Relaxed structures: C2H6Hg2O6S2

In C2H6Hg2O6S2 at 6 GPa, every S atom was replaced by Se or Te. Each began in the structure of C2H6Hg2O6S2, and the atoms and the lattice relaxed at 6 GPa within its symmetry.

C2H6Hg2O6S2 (C2/c), at 6 GPa, relaxed in HSE06+D3 (VASP):
{"group": "C2/c", "cell": {"a": 14.117, "b": 7.838, "c": 8.484, "beta": 126.57}, "sites": [["C", "8f", 0.1198, 0.206, 0.2598], ["H", "8f", 0.0364, 0.2408, 0.1233], ["H", "8f", 0.1069, 0.1492, 0.3625], ["H", "8f", 0.1787, 0.3141, 0.3271], ["Hg", "8f", 0.1026, 0.3606, 0.7977], ["O", "8f", 0.1188, 0.0961, 0.6368], ["O", "8f", 0.1923, 0.4662, 0.61], ["O", "8f", 0.2006, 0.1296, 0.063], ["S", "8f", 0.1893, 0.056, 0.2112]]}

C2H6Hg2O6S2 (C2/c), at 6 GPa, relaxed in r2SCAN+D3(BJ) (our DFT code):
{"group": "C2/c", "cell": {"a": 14.104, "b": 7.749, "c": 8.46, "beta": 126.75}, "sites": [["C", "8f", 0.1207, 0.2095, 0.2612], ["H", "8f", 0.0387, 0.2505, 0.1245], ["H", "8f", 0.1052, 0.1506, 0.3602], ["H", "8f", 0.1827, 0.3152, 0.3346], ["Hg", "8f", 0.1016, 0.3634, 0.794], ["O", "8f", 0.1158, 0.0991, 0.6339], ["O", "8f", 0.1912, 0.4682, 0.611], ["O", "8f", 0.1987, 0.1289, 0.0572], ["S", "8f", 0.1882, 0.0554, 0.2088]]}

C2H6Hg2O6S2 (C2/c), at 6 GPa, relaxed in r2SCAN+D4 (our DFT code):
{"group": "C2/c", "cell": {"a": 14.096, "b": 7.747, "c": 8.464, "beta": 126.34}, "sites": [["C", "8f", 0.1204, 0.2101, 0.2607], ["H", "8f", 0.039, 0.2511, 0.1246], ["H", "8f", 0.1046, 0.1516, 0.3596], ["H", "8f", 0.1821, 0.316, 0.3334], ["Hg", "8f", 0.1023, 0.3619, 0.7978], ["O", "8f", 0.116, 0.0989, 0.6348], ["O", "8f", 0.1922, 0.468, 0.6117], ["O", "8f", 0.1996, 0.1285, 0.0583], ["S", "8f", 0.1883, 0.0554, 0.2092]]}

C2H6Hg2O6Se2 (C2/c), at 6 GPa, relaxed in HSE06+D3 (VASP):
{"group": "C2/c", "cell": {"a": 14.234, "b": 8.043, "c": 8.606, "beta": 126.56}, "sites": [["C", "8f", 0.1178, 0.2201, 0.2639], ["H", "8f", 0.0403, 0.2677, 0.1305], ["H", "8f", 0.1012, 0.1641, 0.3601], ["H", "8f", 0.1874, 0.3109, 0.3387], ["Hg", "8f", 0.1043, 0.3667, 0.8058], ["O", "8f", 0.1032, 0.117, 0.6182], ["O", "8f", 0.1834, 0.4756, 0.6128], ["O", "8f", 0.1945, 0.1206, 0.0325], ["Se", "8f", 0.1809, 0.0512, 0.1992]]}

C2H6Hg2O6Se2 (C2/c), at 6 GPa, relaxed in rVV10 (our DFT code):
{"group": "C2/c", "cell": {"a": 14.222, "b": 8.053, "c": 8.618, "beta": 126.52}, "sites": [["C", "8f", 0.1182, 0.2264, 0.969], ["H", "8f", 0.0425, 0.2805, 0.9523], ["H", "8f", 0.0995, 0.169, 0.8385], ["H", "8f", 0.1929, 0.3102, 0.0373], ["Hg", "8f", 0.1029, 0.3721, 0.4105], ["O", "8f", 0.0959, 0.1227, 0.5819], ["O", "8f", 0.1834, 0.4789, 0.7524], ["O", "8f", 0.1865, 0.1181, 0.3547], ["Se", "8f", 0.1757, 0.0494, 0.159]]}

C2H6Hg2O6Se2 (C2/c), at 6 GPa, relaxed in r2SCAN+D3(BJ) (our DFT code):
{"group": "C2/c", "cell": {"a": 14.21, "b": 7.954, "c": 8.585, "beta": 127.07}, "sites": [["C", "8f", 0.1185, 0.2246, 0.2655], ["H", "8f", 0.042, 0.2773, 0.1317], ["H", "8f", 0.0998, 0.1667, 0.3584], ["H", "8f", 0.191, 0.3125, 0.3458], ["Hg", "8f", 0.1035, 0.3689, 0.8017], ["O", "8f", 0.1003, 0.1189, 0.6161], ["O", "8f", 0.1828, 0.4766, 0.6128], ["O", "8f", 0.1922, 0.1193, 0.0276], ["Se", "8f", 0.1795, 0.0511, 0.1969]]}

C2H6Hg2O6Se2 (C2/c), at 6 GPa, relaxed in r2SCAN+D4 (our DFT code):
{"group": "C2/c", "cell": {"a": 14.218, "b": 7.954, "c": 8.601, "beta": 127.04}, "sites": [["C", "8f", 0.1185, 0.2243, 0.2656], ["H", "8f", 0.0421, 0.277, 0.1319], ["H", "8f", 0.0996, 0.1661, 0.3581], ["H", "8f", 0.1908, 0.3125, 0.3461], ["Hg", "8f", 0.1035, 0.3681, 0.8019], ["O", "8f", 0.1007, 0.119, 0.6168], ["O", "8f", 0.1827, 0.4768, 0.6124], ["O", "8f", 0.1927, 0.1192, 0.0287], ["Se", "8f", 0.1799, 0.051, 0.1976]]}

C2H6Hg2O6Te2 (C2/c), at 6 GPa, relaxed in HSE06+D3 (VASP):
{"group": "C2/c", "cell": {"a": 13.368, "b": 9.265, "c": 6.984, "beta": 120.17}, "sites": [["C", "8f", 0.1457, 0.2553, 0.5246], ["H", "8f", 0.084, 0.3051, 0.5604], ["H", "8f", 0.1219, 0.2693, 0.3535], ["H", "8f", 0.2329, 0.2858, 0.6433], ["Hg", "8f", 0.098, 0.4113, 0.9308], ["O", "8f", 0.042, 0.118, 0.0904], ["O", "8f", 0.1376, 0.086, 0.8622], ["O", "8f", 0.2111, 0.4897, 0.2584], ["Te", "8f", 0.1276, 0.04, 0.5788]]}

C2H6Hg2O6Te2 (C2/c), at 6 GPa, relaxed in rVV10 (our DFT code):
{"group": "C2/c", "cell": {"a": 13.561, "b": 9.117, "c": 7.156, "beta": 120.42}, "sites": [["C", "8f", 0.1428, 0.2665, 0.5106], ["H", "8f", 0.074, 0.3146, 0.5261], ["H", "8f", 0.1296, 0.2754, 0.3486], ["H", "8f", 0.2264, 0.2993, 0.6409], ["Hg", "8f", 0.0983, 0.3905, 0.932], ["O", "8f", 0.0482, 0.1229, 0.0958], ["O", "8f", 0.1429, 0.0979, 0.8612], ["O", "8f", 0.2046, 0.4836, 0.2619], ["Te", "8f", 0.1318, 0.041, 0.5765]]}

C2H6Hg2O6Te2 (C2/c), at 6 GPa, relaxed in r2SCAN+D3(BJ) (our DFT code):
{"group": "C2/c", "cell": {"a": 13.276, "b": 9.175, "c": 7.001, "beta": 120.33}, "sites": [["C", "8f", 0.1461, 0.2615, 0.5254], ["H", "8f", 0.0873, 0.3098, 0.5713], ["H", "8f", 0.1185, 0.2796, 0.3536], ["H", "8f", 0.2354, 0.2904, 0.64], ["Hg", "8f", 0.0953, 0.4036, 0.9361], ["O", "8f", 0.0442, 0.1198, 0.0936], ["O", "8f", 0.1396, 0.0903, 0.8619], ["O", "8f", 0.2071, 0.4856, 0.2613], ["Te", "8f", 0.1292, 0.0415, 0.5768]]}

C2H6Hg2O6Te2 (C2/c), at 6 GPa, relaxed in r2SCAN+D4 (our DFT code):
{"group": "C2/c", "cell": {"a": 13.29, "b": 9.205, "c": 7.001, "beta": 120.33}, "sites": [["C", "8f", 0.1463, 0.2609, 0.5261], ["H", "8f", 0.0868, 0.309, 0.57], ["H", "8f", 0.1196, 0.2789, 0.3548], ["H", "8f", 0.2351, 0.2898, 0.642], ["Hg", "8f", 0.0955, 0.4045, 0.9359], ["O", "8f", 0.044, 0.1194, 0.0936], ["O", "8f", 0.1395, 0.0899, 0.8621], ["O", "8f", 0.2073, 0.4858, 0.2611], ["Te", "8f", 0.129, 0.0414, 0.577]]}
